Relaxed structures: Mn2FeAl3

Biaxial strain was applied to Mn2FeAl3 in the (001) plane. Positive strain is tensile. The atoms and the rest of the lattice relaxed, so that the only stress is the imposed one.

Mn2FeAl3 (P4/mmm), spin-polarized, relaxed in PBEsol (VASP):
{"group": "P4/mmm", "cell": {"a": 2.844, "c": 9.023}, "sites": [["Al", "1d", 0.5, 0.5, 0.5], ["Al", "2h", 0.5, 0.5, 0.1521], ["Fe", "1a", 0, 0, 0], ["Mn", "2g", 0, 0, 0.3281]]}

Mn2FeAl3 (P4/mmm), -2% biaxial strain in the (001) plane, spin-polarized, relaxed in PBEsol (VASP):
{"group": "P4/mmm", "cell": {"a": 2.787, "c": 9.274}, "sites": [["Al", "1d", 0.5, 0.5, 0.5], ["Al", "2h", 0.5, 0.5, 0.1518], ["Fe", "1a", 0, 0, 0], ["Mn", "2g", 0, 0, 0.3271]]}

Mn2FeAl3 (P4/mmm), -1% biaxial strain in the (001) plane, spin-polarized, relaxed in PBEsol (VASP):
{"group": "P4/mmm", "cell": {"a": 2.816, "c": 9.138}, "sites": [["Al", "1d", 0.5, 0.5, 0.5], ["Al", "2h", 0.5, 0.5, 0.1519], ["Fe", "1a", 0, 0, 0], ["Mn", "2g", 0, 0, 0.3278]]}

Mn2FeAl3 (P4/mmm), +1% biaxial strain in the (001) plane, spin-polarized, relaxed in PBEsol (VASP):
{"group": "P4/mmm", "cell": {"a": 2.872, "c": 8.917}, "sites": [["Al", "1d", 0.5, 0.5, 0.5], ["Al", "2h", 0.5, 0.5, 0.1524], ["Fe", "1a", 0, 0, 0], ["Mn", "2g", 0, 0, 0.3284]]}

Mn2FeAl3 (P4/mmm), +2% biaxial strain in the (001) plane, spin-polarized, relaxed in PBEsol (VASP):
{"group": "P4/mmm", "cell": {"a": 2.901, "c": 8.807}, "sites": [["Al", "1d", 0.5, 0.5, 0.5], ["Al", "2h", 0.5, 0.5, 0.1529], ["Fe", "1a", 0, 0, 0], ["Mn", "2g", 0, 0, 0.3288]]}

Mn2FeAl3 (P4/mmm), +2% biaxial strain in the (001) plane, other dimensions held, spin-polarized, relaxed in PBEsol (VASP):
{"group": "P4/mmm", "cell": {"a": 2.901, "c": 9.023}, "sites": [["Al", "1d", 0.5, 0.5, 0.5], ["Al", "2h", 0.5, 0.5, 0.1513], ["Fe", "1a", 0, 0, 0], ["Mn", "2g", 0, 0, 0.328]]}
